Tetragonal Sr4YTe5 from first principles

The starting structure is a calculated one from the Alexandria database (agm006088386).

We optimised the atoms and lattice with plane-wave r2SCAN in VASP, keeping the symmetry. For comparison we relaxed it with PBEsol (GPAW) and the machine-learned potential PET-OMAD-S.

Computing times, on virtual CPUs of a shared Intel Xeon server
Method | k-points | One run
r2SCAN (VASP) | 6×6×6 | not given
r2SCAN (GPAW) | 6×6×6 | 20 min on 8 CPUs
PBEsol (GPAW) | 6×6×6 | 3.4 min on 4 CPUs
MS0 (VASP) | 6×6×6 | not given
PET-OMAD-S | n/a | under 1 s on 1 CPU
One run is the wall time to compute the 10-atom cell from scratch, at fixed geometry with those k-points, plus any analysis of its bands, orbitals and charges, which differs between methods.

The density of states is a broadened average over interpolated bands, and can be 20% or more from the value at the Fermi level itself.

Formation energy (eV/atom): r2SCAN gives −1.904, PBEsol gives −1.629, PET-OMAD-S gives −1.642
Volume per atom (Å³): r2SCAN gives 35.51, PBEsol gives 33.90, PET-OMAD-S gives 33.97
Bulk modulus (GPa): PET-OMAD-S gives 38
Density of states at E_F (states/eV per atom): r2SCAN gives 0.30, PBEsol gives 0.28

It has no band gap in r2SCAN, and the states at the Fermi level are mainly Y d and Sr d.

At 0 K, PET-OMAD-S finds no imaginary vibration in a supercell of 80 atoms.

The crystal is tetragonal (I4/m). Its primitive cell in extended XYZ format, in Å:
10
Lattice="-5.1953 5.1953 3.2889 5.1953 -5.1953 3.2889 5.1953 5.1953 -3.2889" pbc="T T T"
Sr 4.203 2.072 0
Sr 0.992 3.123 3.289
Sr 2.072 6.188 0
Sr 3.123 -0.992 3.289
Y 0 0 0
Te 0 0 3.289
Te 7.408 1 0
Te -2.213 4.196 3.289
Te 1 2.982 0
Te 4.196 2.213 3.289